Relaxed structures: Y6As2SbBi3

A uniaxial stress strained Y6As2SbBi3 along [100]. Positive strain is tensile. Indices refer to the conventional cell of the ordered crystal (C2/m). The atoms and the rest of the lattice relaxed, so that the only stress is the imposed one.

Y6As2SbBi3 (C2/m), relaxed in PBEsol (GPAW):
{"group": "C2/m", "cell": {"a": 18.687, "b": 4.256, "c": 8.6, "beta": 103.89}, "sites": [["As", "4i", 0.1682, 0.5, 0.8352], ["Bi", "2a", 0, 0, 0], ["Bi", "4i", 0.1637, 0.5, 0.3316], ["Sb", "2c", 0, 0, 0.5], ["Y", "4i", 0.0079, 0.5, 0.7506], ["Y", "4i", 0.1678, 0, 0.6003], ["Y", "4i", 0.1723, 0, 0.0707]]}

Y6As2SbBi3 (C2/m), -1.5% uniaxial strain along [100], relaxed in r2SCAN (VASP):
{"group": "C2/m", "cell": {"a": 18.647, "b": 4.336, "c": 8.708, "beta": 102.94}, "sites": [["As", "4i", 0.1682, 0.5, 0.8357], ["Bi", "2a", 0, 0, 0], ["Bi", "4i", 0.164, 0.5, 0.3322], ["Sb", "2c", 0, 0, 0.5], ["Y", "4i", 0.0073, 0.5, 0.7512], ["Y", "4i", 0.168, 0, 0.5995], ["Y", "4i", 0.172, 0, 0.0723]]}

Y6As2SbBi3 (C2/m), -1.5% uniaxial strain along [100], relaxed in PBEsol (GPAW):
{"group": "C2/m", "cell": {"a": 18.407, "b": 4.266, "c": 8.596, "beta": 103.01}, "sites": [["As", "4i", 0.1683, 0.5, 0.8355], ["Bi", "2a", 0, 0, 0], ["Bi", "4i", 0.1635, 0.5, 0.3321], ["Sb", "2c", 0, 0, 0.5], ["Y", "4i", 0.008, 0.5, 0.7506], ["Y", "4i", 0.1679, 0, 0.6007], ["Y", "4i", 0.1721, 0, 0.071]]}

Y6As2SbBi3 (C2/m), -3% uniaxial strain along [100], relaxed in r2SCAN (VASP):
{"group": "C2/m", "cell": {"a": 18.364, "b": 4.348, "c": 8.705, "beta": 102.14}, "sites": [["As", "4i", 0.1683, 0.5, 0.836], ["Bi", "2a", 0, 0, 0], ["Bi", "4i", 0.1638, 0.5, 0.3325], ["Sb", "2c", 0, 0, 0.5], ["Y", "4i", 0.0075, 0.5, 0.7512], ["Y", "4i", 0.1681, 0, 0.5998], ["Y", "4i", 0.1719, 0, 0.0726]]}

Y6As2SbBi3 (C2/m), -3% uniaxial strain along [100], relaxed in PBEsol (GPAW):
{"group": "C2/m", "cell": {"a": 18.127, "b": 4.277, "c": 8.588, "beta": 101.98}, "sites": [["As", "4i", 0.1684, 0.5, 0.8358], ["Bi", "2a", 0, 0, 0], ["Bi", "4i", 0.1632, 0.5, 0.3326], ["Sb", "2c", 0, 0, 0.5], ["Y", "4i", 0.0081, 0.5, 0.7506], ["Y", "4i", 0.1681, 0, 0.6012], ["Y", "4i", 0.1719, 0, 0.0714]]}

Y6As2SbBi3 (C2/m), -4.5% uniaxial strain along [100], relaxed in r2SCAN (VASP):
{"group": "C2/m", "cell": {"a": 18.08, "b": 4.361, "c": 8.698, "beta": 101.18}, "sites": [["As", "4i", 0.1683, 0.5, 0.8362], ["Bi", "2a", 0, 0, 0], ["Bi", "4i", 0.1635, 0.5, 0.3328], ["Sb", "2c", 0, 0, 0.5], ["Y", "4i", 0.0076, 0.5, 0.7514], ["Y", "4i", 0.1681, 0, 0.6002], ["Y", "4i", 0.1718, 0, 0.073]]}

Y6As2SbBi3 (C2/m), -4.5% uniaxial strain along [100], relaxed in PBEsol (GPAW):
{"group": "C2/m", "cell": {"a": 17.85, "b": 4.291, "c": 8.577, "beta": 100.82}, "sites": [["As", "4i", 0.1685, 0.5, 0.8362], ["Bi", "2a", 0, 0, 0], ["Bi", "4i", 0.1629, 0.5, 0.3332], ["Sb", "2c", 0, 0, 0.5], ["Y", "4i", 0.0083, 0.5, 0.7508], ["Y", "4i", 0.1682, 0, 0.6018], ["Y", "4i", 0.1718, 0, 0.0718]]}

Y6As2SbBi3 (C2/m), -4.5% uniaxial strain along [100], other dimensions held, relaxed in r2SCAN (VASP):
{"group": "C2/m", "cell": {"a": 18.079, "b": 4.326, "c": 8.685, "beta": 103.02}, "sites": [["As", "4i", 0.1683, 0.5, 0.8357], ["Bi", "2a", 0, 0, 0], ["Bi", "4i", 0.1636, 0.5, 0.3323], ["Sb", "2c", 0, 0, 0.5], ["Y", "4i", 0.0076, 0.5, 0.7512], ["Y", "4i", 0.168, 0, 0.5997], ["Y", "4i", 0.1718, 0, 0.0723]]}

Y6As2SbBi3 (C2/m), -4.5% uniaxial strain along [100], other dimensions held, relaxed in PBEsol (GPAW):
{"group": "C2/m", "cell": {"a": 17.846, "b": 4.256, "c": 8.579, "beta": 103.29}, "sites": [["As", "4i", 0.1683, 0.5, 0.8354], ["Bi", "2a", 0, 0, 0], ["Bi", "4i", 0.1631, 0.5, 0.3322], ["Sb", "2c", 0, 0, 0.5], ["Y", "4i", 0.0081, 0.5, 0.7505], ["Y", "4i", 0.1679, 0, 0.601], ["Y", "4i", 0.1719, 0, 0.0708]]}
